Relaxed structures: Co3NiSi8

In Co3NiSi8, every Co atom was replaced by Pd or Ir. Each began in the structure of Co3NiSi8, and the atoms and the lattice relaxed within its symmetry.

Pd3NiSi8 (Pmmm), relaxed in PBEsol (VASP):
{"group": "Pmmm", "cell": {"a": 3.956, "b": 5.763, "c": 7.976}, "sites": [["Ni", "1c", 0, 0, 0.5], ["Pd", "1a", 0, 0, 0], ["Pd", "2t", 0.5, 0.5, 0.2603], ["Si", "2o", 0.5, 0.2599, 0], ["Si", "2p", 0.5, 0.2275, 0.5], ["Si", "4u", 0, 0.2392, 0.262]]}

Ir3NiSi8 (Pmmm), relaxed in PBE (Quantum ESPRESSO):
{"group": "Pmmm", "cell": {"a": 3.987, "b": 5.684, "c": 7.963}, "sites": [["Ir", "1a", 0, 0, 0], ["Ir", "2t", 0.5, 0.5, 0.2578], ["Ni", "1c", 0, 0, 0.5], ["Si", "2o", 0.5, 0.2551, 0], ["Si", "2p", 0.5, 0.2306, 0.5], ["Si", "4u", 0, 0.2427, 0.2572]]}

Pd3NiSi8 (Pmmm), held on the lattice of Co3NiSi8, relaxed in PBE (Quantum ESPRESSO):
{"group": "Pmmm", "cell": {"a": 3.793, "b": 5.372, "c": 7.594}, "sites": [["Ni", "1c", 0, 0, 0.5], ["Pd", "1a", 0, 0, 0], ["Pd", "2t", 0.5, 0.5, 0.2593], ["Si", "2o", 0.5, 0.2579, 0], ["Si", "2p", 0.5, 0.2258, 0.5], ["Si", "4u", 0, 0.2405, 0.2624]]}

Pd3NiSi8 (Pmmm), held on the lattice of Co3NiSi8, relaxed in PBEsol (VASP):
{"group": "Pmmm", "cell": {"a": 3.761, "b": 5.324, "c": 7.53}, "sites": [["Ni", "1c", 0, 0, 0.5], ["Pd", "1a", 0, 0, 0], ["Pd", "2t", 0.5, 0.5, 0.2589], ["Si", "2o", 0.5, 0.2575, 0], ["Si", "2p", 0.5, 0.2261, 0.5], ["Si", "4u", 0, 0.2406, 0.2625]]}
